Relaxed structures: TbAgTe2

Films of TbAgTe2 were cut with (001), (100) or (101) faces. Each has the bulk's composition, and bare surfaces. The in-plane lattice was held at the bulk's, and all atoms relaxed.

TbAgTe2 (P-421m), spin-polarized, not the ground state, relaxed in PBEsol:
{"group": "P-42_1m", "cell": {"a": 6.943, "c": 4.713}, "sites": [["Ag", "2a", 0, 0, 0], ["Tb", "2c", 0, 0.5, 0.813], ["Te", "4e", 0.2018, 0.7018, 0.2954]]}

The (001) surface of TbAgTe2 (P-421m), 9.4 Å film, spin-polarized, not the ground state, relaxed in PBEsol:
16
Lattice="6.9429 0 0 0 6.9429 0 0 0 20.4503" pbc="T T F"
Te 1.988 1.483 6.437
Te 4.954 5.46 6.437
Tb 0 3.471 7.325
Ag 0 0 7.878
Ag 3.471 3.471 7.878
Tb 3.471 0 8.576
Te 5.491 2.019 9.376
Te 1.452 4.924 9.376
Te 2.019 1.452 11.074
Te 4.924 5.491 11.074
Tb 0 3.471 11.875
Ag 0 0 12.573
Ag 3.471 3.471 12.573
Tb 3.471 0 13.125
Te 5.46 1.988 14.014
Te 1.483 4.954 14.014

The (100) surface of TbAgTe2 (P-421m), 13.9 Å film, spin-polarized, not the ground state, relaxed in PBEsol:
16
Lattice="6.9429 0 0 0 4.712 0 0 0 26.2617" pbc="T T F"
Te 4.838 3.585 6.163
Tb 3.765 1.216 7.714
Ag 6.364 3.815 8.354
Te 2.123 3.575 9.072
Te 5.593 1.326 10.033
Ag 3.438 0.043 11.332
Tb 0.194 3.744 11.407
Te 1.456 1.348 12.865
Te 4.928 3.364 13.396
Tb 3.665 0.968 14.855
Ag 6.909 4.669 14.93
Te 2.122 3.386 16.229
Te 5.595 1.137 17.19
Ag 2.893 0.897 17.908
Tb 0.294 3.496 18.547
Te 1.366 1.127 20.098
